Computed properties of Y5ScWO12 (P1)

This crystal was built from Sc6WO12 (R-3) by replacing 83.3% of the Sc by Y in an ordered pattern.

How was it computed?
HSE06: hybrid DFT, gave the structure
r2SCAN: meta-GGA DFT, relaxed for itself
PET-MAD-S 1.6: machine-learned potential, relaxed for itself

Computing times, on virtual CPUs of a shared AMD EPYC server
Method | k-points | One run
HSE06 | 3×3×3 | 88 s on 2 CPUs
r2SCAN | 4×4×4 | 2.9 min on 1 CPU
r2SCAN+rVV10 | 4×4×4 | 96 s on 1 CPU
PET-MAD-S 1.6 | n/a | under 1 s on 1 CPU
One run is the wall time to compute the 19-atom cell from scratch, at fixed geometry with those k-points, plus any analysis of its bands, orbitals and charges, which differs between methods. Semilocal runs correct the energies, forces and stresses of HSE06 for a coarse k-mesh, and a single run's time leaves them out.

Spin-orbit coupling is left out of the properties listed below, though the crystal holds W. The HSE06 k-mesh is coarse, which can put its gap about 0.05 eV off.

Where are the atoms?
The crystal is triclinic (P1). Its primitive cell in POSCAR format:
Y5ScWO12
1.0
4.7416 2.7914 3.0286
-4.8503 2.8716 3.1274
0.0152 -5.6368 3.0541
O Y Sc W
12 5 1 1
Direct
0.073 0.2931 0.9524
0.9237 0.7137 0.0438
0.2996 0.9643 0.0707
0.6998 0.0349 0.9288
0.9788 0.1018 0.2882
0.0196 0.9109 0.7016
0.5818 0.816 0.4081
0.4367 0.1733 0.5924
0.82 0.4194 0.5704
0.1618 0.5996 0.4268
0.4112 0.5707 0.8224
0.6006 0.4329 0.1844
0.3106 0.6105 0.1417
0.6945 0.3887 0.8637
0.6153 0.1367 0.3117
0.3855 0.8572 0.6847
0.148 0.3216 0.6071
0.8424 0.659 0.4033
0.9971 0.9957 0.9976

What does the calculation predict?
Band gap (eV): HSE06 gives 4.80, r2SCAN gives 3.60
Formation energy (eV/atom): HSE06 gives −3.463, r2SCAN gives −3.623
Volume per atom (Å³): HSE06 gives 13.12, r2SCAN gives 13.19, PET-MAD-S 1.6 gives 13.19
Bulk modulus (GPa): PET-MAD-S 1.6 gives 149

What is known of its stability?
At 0 K, HSE06 finds no imaginary vibration at the zone centre. Its HSE06 energy of mixing from Sc6WO12 and Y6WO12 in the R-3 structure is +5 meV/atom.